Relaxed structures: Sb4S3Se3

Sheets with different numbers of (010) layers were taken from layered Sb4S3Se3, stacked as in the bulk. Indices refer to the conventional cell of the ordered crystal (Pmn21). Each sheet stands free in vacuum, and its atoms and in-plane lattice relaxed.

Sb4S3Se3 (Pmn21), relaxed in r2SCAN+D3(BJ) (VASP):
{"group": "Pmn2_1", "cell": {"a": 3.909, "b": 11.735, "c": 11.377}, "sites": [["S", "2a", 0, 0.205, 0.6268], ["S", "2a", 0, 0.5474, 0.1938], ["S", "2a", 0, 0.8766, 0.5609], ["Sb", "2a", 0, 0.2194, 0.1645], ["Sb", "2a", 0, 0.3975, 0.5403], ["Sb", "2a", 0, 0.7228, 0.3189], ["Sb", "2a", 0, 0.896, 0.9666], ["Se", "2a", 0, 0.0365, 0.3092], ["Se", "2a", 0, 0.3749, 0.945], ["Se", "2a", 0, 0.6933, 0.8739]]}

Sb4S3Se3 (Pmn21), relaxed in PBE+D3(BJ) (VASP):
{"group": "Pmn2_1", "cell": {"a": 3.912, "b": 11.461, "c": 11.145}, "sites": [["S", "2a", 0, 0.202, 0.6311], ["S", "2a", 0, 0.5426, 0.1968], ["S", "2a", 0, 0.8755, 0.5578], ["Sb", "2a", 0, 0.2272, 0.165], ["Sb", "2a", 0, 0.4022, 0.5414], ["Sb", "2a", 0, 0.7304, 0.3198], ["Sb", "2a", 0, 0.9034, 0.9668], ["Se", "2a", 0, 0.0297, 0.3048], ["Se", "2a", 0, 0.3786, 0.9461], ["Se", "2a", 0, 0.6931, 0.8703]]}

A sheet of Sb4S3Se3 (Pmn21), 1 layer, relaxed in r2SCAN+D3(BJ) (VASP):
10
Lattice="9.372 0 0 0 3.8712 0 0 0 17.9021" pbc="T T F"
Se 3.76 0 5.475
Sb 4.885 1.936 6.86
S 8.703 1.936 7.704
Sb 1.235 0 7.993
Se 3.162 1.936 8.86
S 6.218 0 9.216
Sb 7.99 1.936 10.07
Se 0.659 0 10.52
Sb 4.598 0 11.124
S 5.65 1.936 12.366

A sheet of Sb4S3Se3 (Pmn21), 1 layer, relaxed in PBE+D3(BJ) (VASP):
10
Lattice="9.227 0 0 0 3.9063 0 0 0 17.9021" pbc="T T F"
Se 3.552 0 5.645
Sb 4.799 1.953 6.977
S 8.623 1.953 7.581
Sb 1.243 0 8.022
Se 3.105 1.953 9.032
S 6.087 0 9.062
Sb 7.845 1.953 9.984
Se 0.589 0 10.594
Sb 4.556 0 11.062
S 5.737 1.953 12.231

A sheet of Sb4S3Se3 (Pmn21), 2 layers, relaxed in r2SCAN+D3(BJ) (VASP):
20
Lattice="11.276 0 0 0 3.8958 0 0 0 23.7799" pbc="T T F"
Se 3.555 0 6.329
Sb 5.221 1.948 7.235
S 0.605 1.948 7.262
Sb 1.708 0 8.438
S 7.143 0 8.48
Sb 9.216 1.948 9.27
Se 4.221 1.948 9.615
Se 10.728 0 10.383
Sb 6.105 0 10.709
S 7.877 1.948 11.365
S 2.239 0 12.415
Sb 0.467 1.948 13.071
Se 5.09 1.948 13.397
Se 9.859 0 14.165
Sb 3.578 0 14.51
S 1.505 1.948 15.3
Sb 7.346 1.948 15.342
S 6.243 0 16.518
Sb 10.859 0 16.544
Se 9.193 1.948 17.451

A sheet of Sb4S3Se3 (Pmn21), 2 layers, relaxed in PBE+D3(BJ) (VASP):
20
Lattice="11.0074 0 0 0 3.9031 0 0 0 23.7799" pbc="T T F"
Se 3.46 0 6.298
S 0.528 1.952 7.325
Sb 5.106 1.952 7.276
Sb 1.697 0 8.488
S 7.006 0 8.504
Sb 9.028 1.952 9.269
Se 4.038 1.952 9.657
Se 10.511 0 10.466
Sb 5.953 0 10.772
S 7.709 1.952 11.423
S 2.205 0 12.357
Sb 0.45 1.952 13.008
Se 5.007 1.952 13.314
Se 9.541 0 14.123
Sb 3.525 0 14.511
S 1.502 1.952 15.276
Sb 7.201 1.952 15.291
S 6.032 0 16.455
Sb 10.61 0 16.504
Se 8.964 1.952 17.482
